Relaxed structures: Na2Cu2TeO6

In Na2Cu2TeO6, every Na atom was replaced by Li or Ag. Each began in the structure of Na2Cu2TeO6, and the atoms and the lattice relaxed within its symmetry.

Li2Cu2TeO6 (C2/m), spin-polarized, relaxed in PBEsol:
{"group": "C2/m", "cell": {"a": 5.698, "b": 8.601, "c": 5.372, "beta": 115.73}, "sites": [["Cu", "4h", 0, 0.3361, 0.5], ["Li", "4g", 0, 0.2009, 0], ["O", "4i", 0.2408, 0, 0.3217], ["O", "8j", 0.1908, 0.1675, 0.7461], ["Te", "2c", 0, 0, 0.5]]}

Ag2Cu2TeO6 (C2/m), held on the lattice of Na2Cu2TeO6, spin-polarized, relaxed in PBEsol:
{"group": "C2/m", "cell": {"a": 5.8, "b": 8.648, "c": 5.986, "beta": 114.63}, "sites": [["Ag", "4g", 0, 0.1716, 0], ["Cu", "4h", 0, 0.3345, 0.5], ["O", "4i", 0.2464, 0.5, 0.6503], ["O", "8j", 0.1883, 0.1662, 0.7172], ["Te", "2c", 0, 0, 0.5]]}
